VNb3P4 (Pmm2)

VNb3P4 was built from WMo3P4 (Pmm2; itself made from MoP by substitution) by replacing W by V, then replacing Mo by Nb.

Structure relaxed by PBE in the program Quantum ESPRESSO. Relaxed separately: the machine-learned potential PET-OMat-S.

Computing times, on virtual CPUs of a shared server
Method | k-points | One run
PBE (Quantum ESPRESSO) | 11×6×6 | 2.7 min on 8 CPUs
r2SCAN (VASP) | 11×6×6 | not given
PET-OMat-S | n/a | under 1 s on 1 CPU
One run is the wall time to compute the 8-atom cell from scratch, at fixed geometry with those k-points, plus any analysis of its bands, orbitals and charges, which differs between methods.

The density of states is a broadened average over interpolated bands, and can be 20% or more from the value at the Fermi level itself. The orbitals' densities at the program's own Fermi level add up to more than the PBE density of states. Two such values in three are over 10% too low, and some by half. The formation energy's elemental references include orthorhombic P.

Property | Method and value
Formation energy (eV/atom) | PBE gives −0.956, PET-OMat-S gives −0.913
Volume per atom (Å³) | PBE gives 15.45, PET-OMat-S gives 15.55
Bulk modulus (GPa) | PET-OMat-S gives 172
Density of states at E_F (states/eV per atom) | PBE gives 0.28

It has no band gap in PBE, and the states at the Fermi level are mainly Nb d and V d.

At 0 K, PET-OMat-S finds no imaginary vibration in a supercell of 16 atoms.

The crystal is orthorhombic, Pmm2 (No. 25), with a = 3.292 Å, b = 6.589 Å, c = 5.697 Å. Its sites are P 2h (1/2, 0.246, 0.826), 2g (0, 0.240, 0.341); Nb 1a (0, 0, 0.999), 1b (0, 1/2, 0.001), 1d (1/2, 1/2, 0.498); V 1c (1/2, 0, 0.501).